Computed properties of Ta4Mo3 (R-3m)

Ta4Mo3 was built from V4Mo3 (R-3m) by replacing V by Ta.

The geometry is from r2SCAN (500 eV cutoff) under symmetry constraints. Values from PBEsol and the machine-learned potential MACE-MPA-0 follow a separate relaxation.

Computing times, on virtual CPUs of a shared AMD EPYC server
Method | k-points | One run
r2SCAN | 11×11×11 | 94 s on 1 CPU
PBEsol | 11×11×11 | 54 s on 1 CPU
r2SCAN+D3(BJ)+SOC | 11×11×11 | 2 min on 4 CPUs
HSE06 | 9×9×9 | 46 s on 12 CPUs
MACE-MPA-0 | n/a | under 1 s on 1 CPU
One run is the wall time to compute the 7-atom cell from scratch, at fixed geometry with those k-points, plus any analysis of its bands, orbitals and charges, which differs between methods.

The resistivity is only the part that phonons cause in a perfect, ordered crystal, by the Boltzmann equation with harmonic phonons and no thermal expansion. In tests, half of 74 compounds measured 1.1 to 2 times r2SCAN's value, or 1.2 to 2.1 times PBEsol's, in part from their defects. A quarter measured more, carbides often several times as much, and a few about a third less than was computed. Spin-orbit coupling is left out, and can matter with Ta: in tests with Ta, W, Re, Ir and Pt, leaving it out put the resistivity 4 to 36% low. The mean over directions is the inverse of the mean conductivity, and is near a polycrystal's value.

Method | Formation energy (eV/atom) | Volume per atom (Å³) | Resistivity from phonons at 300 K (mean over directions), in μΩ cm | Bulk modulus (GPa)
r2SCAN | −0.183 | 16.84 | 10.76 | n/a
PBEsol | −0.175 | 16.50 | 8.21 | 240
MACE-MPA-0 | −0.173 | 16.95 | n/a | 264

It has no band gap in r2SCAN, and the states at the Fermi level are mainly Ta d and Mo d. It has none in HSE06 either.

At 0 K, r2SCAN finds no imaginary vibration in a supercell of 448 atoms.

The crystal is trigonal (R-3m). Its primitive cell in POSCAR format:
Ta4Mo3
1.0
2.2741 3.9389 0
-2.2741 3.9389 0
0 -2.6259 6.5784
Ta Mo
4 3
Direct
0.1383 0.1383 0.4148
0.8617 0.8617 0.5852
0.2874 0.2874 0.8621
0.7126 0.7126 0.1379
0 0 0
0.431 0.431 0.2929
0.569 0.569 0.7071